Relaxed structures: ZrTiNbN3

In ZrTiNbN3, every Nb atom was replaced by V, Mo, Ta or W. Each began in the structure of ZrTiNbN3, and the atoms and the lattice relaxed within its symmetry.

ZrTiVN3 (P3m1), held on the lattice of ZrTiNbN3, relaxed in PBEsol (GPAW):
{"group": "P3m1", "cell": {"a": 3.096, "c": 7.582}, "sites": [["N", "1a", 0, 0, 0.503], ["N", "1b", "1/3", "2/3", 0.8139], ["N", "1c", "2/3", "1/3", 0.1809], ["Ti", "1b", "1/3", "2/3", 0.347], ["V", "1c", "2/3", "1/3", 0.66], ["Zr", "1a", 0, 0, 0.9954]]}
